Relaxed structures: InSb

In InSb, a fraction x of the In atoms was replaced by Al. Every composition used one cell of 8 atoms with 4 of these sites, and the atoms and the lattice relaxed.

InSb (F-43m), relaxed in LDA (GPAW):
{"group": "F-43m", "cell": {"a": 6.426}, "sites": [["In", "4a", 0, 0, 0], ["Sb", "4d", 0.25, 0.25, 0.75]]}

AlIn3Sb4 (P-43m), relaxed in LDA (GPAW):
{"group": "P-43m", "cell": {"a": 6.337}, "sites": [["Al", "1a", 0, 0, 0], ["In", "3c", 0, 0.5, 0.5], ["Sb", "4e", 0.2422, 0.2422, 0.7578]]}

Al3InSb4 (P-43m), relaxed in LDA (GPAW):
{"group": "P-43m", "cell": {"a": 6.176}, "sites": [["Al", "3d", 0, 0, 0.5], ["In", "1b", 0.5, 0.5, 0.5], ["Sb", "4e", 0.2423, 0.2423, 0.2423]]}

AlSb (F-43m), relaxed in LDA (GPAW):
{"group": "F-43m", "cell": {"a": 6.099}, "sites": [["Al", "4a", 0, 0, 0], ["Sb", "4d", 0.25, 0.25, 0.75]]}
